Monoclinic Cd4I5Br3 from first principles

Cd4I5Br3 was modelled from CdBr2 (R-3m) by replacing 62.5% of the Br by I in an ordered pattern.

Structure relaxed by HSE06+D3 in the program VASP. Relaxed separately: r2SCAN+D3(BJ) (our DFT code) and the machine-learned potential PET-OMAD-S+D3(BJ).

Computing times, on virtual CPUs of a shared AMD EPYC server
Method | k-points | One run
HSE06+D3 (VASP) | 5×3×2 | not given
r2SCAN+D3(BJ) (our DFT code) | 6×4×2 | 80 s on 2 CPUs
MS-PBEl (VASP) | 6×4×2 | not given
r2SCAN (VASP) | 6×4×2 | not given
HSEsol (VASP) | 3×2×1 | not given
PET-OMAD-S+D3(BJ) | n/a | under 1 s on 1 CPU
One run is the wall time to compute the 12-atom cell from scratch, at fixed geometry with those k-points, plus any analysis of its bands, orbitals and charges, which differs between methods. Semilocal runs correct the energies, forces and stresses of HSE06+D3 (VASP) for a coarse k-mesh, and a single run's time leaves them out.

Spin-orbit coupling is left out of the properties listed below, though the crystal holds I. The formation energy's elemental references include the Br2 molecule and the I2 molecule. HSE06+D3 (VASP): In tests on layered crystals, this functional mostly had a layer's own lattice within 1%, but put the layers 2 to 3% too far apart. The HSE06+D3 k-mesh is coarse, which can put its gap about 0.05 eV off.

Monoclinic, Pm (No. 6), with a = 7.212 Å, b = 4.199 Å, c = 13.892 Å, β = 98.5°
Br 1a (0.855, 0, 0.6104), 1a (0.127, 0, 0.3928), 1a (0.312, 0, 0.8860)
I 1b (0.356, 1/2, 0.6287), 1b (0.621, 1/2, 0.3769), 1a (0.713, 0, 0.1213), 1b (0.211, 1/2, 0.1219), 1b (0.806, 1/2, 0.8679)
Cd 1a (0.011, 0, 0.9943), 1b (0.508, 1/2, 0.9952), 1b (0.990, 1/2, 0.5012), 1a (0.490, 0, 0.5035)

Property | HSE06+D3 | r2SCAN+D3(BJ) | PET-OMAD-S+D3(BJ)
Band gap (eV) | 3.31 | 2.75 | n/a
Formation energy (eV/atom) | n/a | −1.056 | −0.948
Volume per atom (Å³) | 34.67 | 33.69 | 30.39
Bulk modulus (GPa) | n/a | n/a | 24

In HSE06+D3 the gap is direct in this ordered cell; the valence edge is mainly I p. rVV10 in our DFT code disagrees on the band gap, giving 1.91 eV.

At 0 K, rVV10 in our DFT code finds no imaginary vibration at the zone centre. Its HSE06+D3 energy of mixing from CdBr2 and CdI2 in the R-3m structure is +6 meV/atom.